Relaxed structures: Ta3S4

A uniaxial stress strained Ta3S4 along [100]. Positive strain is tensile. The atoms and the rest of the lattice relaxed, so that the only stress is the imposed one.

Ta3S4 (C2/m), -2% uniaxial strain along [100], relaxed in PBE:
{"group": "C2/m", "cell": {"a": 13.311, "b": 3.259, "c": 6.111, "beta": 113.52}, "sites": [["S", "4i", 0.1031, 0, 0.4387], ["S", "4i", 0.139, 0.5, 0.974], ["Ta", "2a", 0, 0, 0], ["Ta", "4i", 0.2406, 0.5, 0.6813]]}

Ta3S4 (C2/m), -1% uniaxial strain along [100], relaxed in PBE:
{"group": "C2/m", "cell": {"a": 13.447, "b": 3.252, "c": 6.094, "beta": 113.64}, "sites": [["S", "4i", 0.1043, 0, 0.4396], ["S", "4i", 0.1382, 0.5, 0.9726], ["Ta", "2a", 0, 0, 0], ["Ta", "4i", 0.2413, 0.5, 0.6825]]}

Ta3S4 (C2/m), +1% uniaxial strain along [100], relaxed in PBE:
{"group": "C2/m", "cell": {"a": 13.718, "b": 3.237, "c": 6.064, "beta": 113.91}, "sites": [["S", "4i", 0.1066, 0, 0.441], ["S", "4i", 0.1367, 0.5, 0.9698], ["Ta", "2a", 0, 0, 0], ["Ta", "4i", 0.2426, 0.5, 0.6849]]}

Ta3S4 (C2/m), +2% uniaxial strain along [100], relaxed in PBE:
{"group": "C2/m", "cell": {"a": 13.854, "b": 3.23, "c": 6.051, "beta": 114.06}, "sites": [["S", "4i", 0.1078, 0, 0.4415], ["S", "4i", 0.136, 0.5, 0.9685], ["Ta", "2a", 0, 0, 0], ["Ta", "4i", 0.2433, 0.5, 0.6861]]}

Ta3S4 (C2/m), +2% uniaxial strain along [100], other dimensions held, relaxed in PBE:
{"group": "C2/m", "cell": {"a": 13.854, "b": 3.244, "c": 6.098, "beta": 114.18}, "sites": [["S", "4i", 0.1078, 0, 0.4402], ["S", "4i", 0.1365, 0.5, 0.9702], ["Ta", "2a", 0, 0, 0], ["Ta", "4i", 0.2429, 0.5, 0.6845]]}
